Relaxed structures: Ca2Mg3Pd

The amount of Zn in Ca2Mg3Pd was varied, by putting it in place of one Mg atom in cells of 24 and 12 atoms. In each cell the atoms and the lattice relaxed.

Ca2Mg3Pd (R-3m), relaxed in PBEsol (VASP):
{"group": "R-3m", "cell": {"a": 5.966, "c": 14.003}, "sites": [["Ca", "6c", 0, 0, 0.3729], ["Mg", "9d", 0, 0.5, 0.5], ["Pd", "3a", 0, 0, 0]]}

Ca2Mg3Pd (R-3m), relaxed in WC (SIESTA):
{"group": "R-3m", "cell": {"a": 5.962, "c": 14.053}, "sites": [["Ca", "6c", 0, 0, 0.373], ["Mg", "9d", 0, 0.5, 0.5], ["Pd", "3a", 0, 0, 0]]}

Zn substituting for Mg in Ca2Mg3Pd (R-3m), 8.33% Zn, relaxed in r2SCAN (VASP):
{"group": "C2/m", "cell": {"a": 11.761, "b": 11.92, "c": 8.232, "beta": 91.14}, "sites": [["Ca", "4i", 0.1213, 0, 0.3666], ["Ca", "4i", 0.1253, 0.5, 0.3696], ["Ca", "8j", 0.126, 0.2452, 0.1268], ["Mg", "2b", 0, 0.5, 0], ["Mg", "4f", 0.25, 0.25, 0.5], ["Mg", "8j", 0.1228, 0.1225, 0.7585], ["Mg", "8j", 0.1237, 0.3743, 0.7486], ["Pd", "4h", 0, 0.2467, 0.5], ["Pd", "4i", 0.2485, 0.5, 0.9979], ["Zn", "2a", 0, 0, 0]]}

Zn substituting for Mg in Ca2Mg3Pd (R-3m), 8.33% Zn, relaxed in PBEsol (VASP):
{"group": "C2/m", "cell": {"a": 11.593, "b": 11.872, "c": 8.187, "beta": 91.72}, "sites": [["Ca", "4i", 0.1215, 0, 0.3667], ["Ca", "4i", 0.1254, 0.5, 0.3697], ["Ca", "8j", 0.126, 0.2445, 0.1266], ["Mg", "2b", 0, 0.5, 0], ["Mg", "4f", 0.25, 0.25, 0.5], ["Mg", "8j", 0.1228, 0.1228, 0.7581], ["Mg", "8j", 0.1235, 0.3743, 0.7487], ["Pd", "4h", 0, 0.246, 0.5], ["Pd", "4i", 0.2473, 0, 0.0057], ["Zn", "2a", 0, 0, 0]]}

Zn substituting for Mg in Ca2Mg3Pd (R-3m), 8.33% Zn, relaxed in WC (SIESTA):
{"group": "C2/m", "cell": {"a": 11.615, "b": 11.855, "c": 8.192, "beta": 91.51}, "sites": [["Ca", "4i", 0.1215, 0, 0.3671], ["Ca", "4i", 0.1254, 0.5, 0.3696], ["Ca", "8j", 0.1259, 0.2441, 0.1263], ["Mg", "2b", 0, 0.5, 0], ["Mg", "4f", 0.25, 0.25, 0.5], ["Mg", "8j", 0.1227, 0.1229, 0.7581], ["Mg", "8j", 0.1236, 0.3744, 0.7487], ["Pd", "4h", 0, 0.2459, 0.5], ["Pd", "4i", 0.2478, 0, 0.0054], ["Zn", "2a", 0, 0, 0]]}

Zn substituting for Mg in Ca2Mg3Pd (R-3m), 16.7% Zn, relaxed in r2SCAN (VASP):
12
Lattice="-2.9638 5.0468 -0.0636 -2.9638 -5.0468 0.0636 2.9638 -1.7978 9.4715" pbc="T T T"
Pd -2.964 -5.037 0.075
Ca -2.964 -1.694 0.624
Mg -1.482 -4.235 2.416
Zn 0 -1.711 2.384
Mg -1.482 0.812 2.352
Ca -2.964 -1.728 4.144
Pd -2.964 1.614 4.693
Ca 0 -0.129 5.226
Mg -1.482 -2.61 7.119
Mg 1.482 -2.61 7.119
Mg 0 -5.133 7.151
Ca 0 -0.044 8.95

Zn substituting for Mg in Ca2Mg3Pd (R-3m), 16.7% Zn, relaxed in PBEsol (VASP):
12
Lattice="-2.9515 5.0218 -0.0482 -2.9515 -5.0218 0.0482 2.9515 -1.762 9.3219" pbc="T T T"
Pd -2.951 4.996 -0.019
Ca -2.951 -1.681 0.608
Zn 0 -1.696 2.343
Mg -1.476 0.815 2.318
Mg -1.476 -4.207 2.367
Ca -2.951 -1.711 4.077
Pd 0 -3.366 4.656
Ca 0 -0.117 5.148
Mg 0 -5.088 7.028
Mg -1.476 -2.577 7.004
Mg 1.476 -2.577 7.004
Ca 0 -0.015 8.811

Zn substituting for Mg in Ca2Mg3Pd (R-3m), 16.7% Zn, relaxed in WC (SIESTA):
12
Lattice="-2.9483 5.0193 -0.0488 -2.9483 -5.0193 0.0488 2.9483 -1.7618 9.3479" pbc="T T T"
Pd -2.948 4.998 -0.027
Ca -2.948 -1.679 0.613
Zn 0 -1.695 2.349
Mg -1.474 0.814 2.325
Mg -1.474 -4.205 2.374
Ca -2.948 -1.712 4.085
Pd 0 -3.369 4.677
Ca 0 -0.116 5.164
Mg 0 -5.086 7.048
Mg -1.474 -2.576 7.023
Mg 1.474 -2.576 7.023
Ca 0 -0.017 8.834
